Relaxed structures: In2SnSe

The Se and Sn atoms of In2SnSe were arranged in different patterns on the sites that they share. All patterns used one cell of 16 atoms with 8 of these sites, and the atoms and the lattice relaxed.

In2SnSe (Fdd2), relaxed in r2SCAN (VASP):
{"group": "Fdd2", "cell": {"a": 9.025, "b": 9.029, "c": 13.028}, "sites": [["In", "16b", 0.0011, 0.2509, 0.125], ["Se", "8a", 0, 0, 0.75], ["Sn", "8a", 0, 0, 0.25]]}

In2SnSe (Fdd2), relaxed in PBEsol (GPAW):
{"group": "Fdd2", "cell": {"a": 8.956, "b": 8.962, "c": 12.875}, "sites": [["In", "16b", 0.0018, 0.2516, 0.125], ["Se", "8a", 0, 0, 0.75], ["Sn", "8a", 0, 0, 0.25]]}

In2SnSe (Pmm2), relaxed in r2SCAN (VASP):
{"group": "Pmm2", "cell": {"a": 4.711, "b": 4.715, "c": 5.983}, "sites": [["In", "1b", 0, 0.5, 0.2424], ["In", "1c", 0.5, 0, 0.7573], ["Se", "1d", 0.5, 0.5, 0.5], ["Sn", "1a", 0, 0, 0.0003]]}

In2SnSe (Pmm2), relaxed in PBEsol (GPAW):
{"group": "Pmm2", "cell": {"a": 4.667, "b": 4.675, "c": 5.923}, "sites": [["In", "1b", 0, 0.5, 0.2439], ["In", "1c", 0.5, 0, 0.7557], ["Se", "1d", 0.5, 0.5, 0.5], ["Sn", "1a", 0, 0, 0.0005]]}

In2SnSe (Pmn21), relaxed in PBEsol (GPAW):
{"group": "Pmn2_1", "cell": {"a": 4.639, "b": 8.973, "c": 6.183}, "sites": [["In", "2a", 0, 0.3514, 0.7314], ["In", "2a", 0, 0.8556, 0.7575], ["Se", "2a", 0, 0.5998, 0.9923], ["Sn", "2a", 0, 0.1112, 0.0189]]}

In2SnSe (Amm2), relaxed in PBEsol (GPAW):
{"group": "Amm2", "cell": {"a": 8.83, "b": 8.829, "c": 13.384}, "sites": [["In", "2a", 0, 0, 0.369], ["In", "2a", 0, 0, 0.8571], ["In", "2b", 0.5, 0, 0.3696], ["In", "2b", 0.5, 0, 0.9069], ["In", "8f", 0.2586, 0.2457, 0.6245], ["Se", "4c", 0.2577, 0, 0.5011], ["Se", "4d", 0, 0.2331, 0.7352], ["Sn", "4c", 0.2215, 0, 0.0051], ["Sn", "4e", 0.5, 0.2204, 0.7582]]}
